Monoclinic Rb2AuAgSe2 from first principles

This crystal was modelled from Rb2AuCuSe2 (C2/m) by replacing Cu by Ag.

r2SCAN: meta-GGA DFT (our DFT code), gave the structure
G0W0@HSE06: many-body GW (VASP), at the r2SCAN geometry
PBEsol: plane-wave DFT (our DFT code), relaxed for itself

Computing times, on virtual CPUs of a shared AMD EPYC server
Method | k-points | One run
r2SCAN (our DFT code) | 6×6×5 | 78 s on 1 CPU
PBEsol (our DFT code) | 6×6×5 | 39 s on 1 CPU
MS2 (GPAW) | 6×6×5 | not given
DD-r2SCANH (VASP) | 3×3×3 | not given
HSE06 (VASP) | 3×3×3 | not given
G0W0@HSE06 (VASP) | 3×3×2 | not given
evGW0@r2SCAN (VASP) | 3×3×2 | not given
One run is the wall time to compute the 6-atom cell from scratch, at fixed geometry with those k-points, plus any analysis of its bands, orbitals and charges, which differs between methods. One run of DD-r2SCANH (VASP) leaves out the run for its permittivity. Semilocal runs correct the energies, forces and stresses of HSE06 (VASP) for a coarse k-mesh, and a single run's time leaves them out.

The G0W0@HSE06 gap is rough, as its basis and k-mesh aren't fully converged.

The crystal is monoclinic (C2/m). Its primitive cell in extended XYZ format, in Å:
6
Lattice="-0.0128 -2.5128 -7.7936 -0.0128 2.5128 -7.7936 5.5376 0 -0.0686" pbc="T T T"
Ag 0 0 0
Se 1.401 0 -2.075
Se 4.111 0 -13.581
Rb 1.435 0 -5.515
Rb 4.077 0 -10.14
Au 2.769 0 -0.034

Band gap (eV): r2SCAN gives 1.94, G0W0@HSE06 gives 3.03, PBEsol gives 1.47
Formation energy (eV/atom): r2SCAN gives −0.828, PBEsol gives −0.658
Volume per atom (Å³): r2SCAN gives 36.15, PBEsol gives 35.31
Mean static permittivity: r2SCAN gives 7.6, PBEsol gives 9.0
Bulk modulus (GPa): PBEsol gives 15

In r2SCAN the gap is indirect; the valence edge is mainly Se p and Au d. The self-consistent evGW0@r2SCAN in the program VASP gives a band gap of 2.82 eV. BEEF-vdW in the program VASP disagrees on the volume per atom, giving 38.89 Å³.

At 0 K, r2SCAN finds no imaginary vibration at the zone centre, though local-orbital optB88-vdW in the program CP2K finds almost no stiffness against one strain.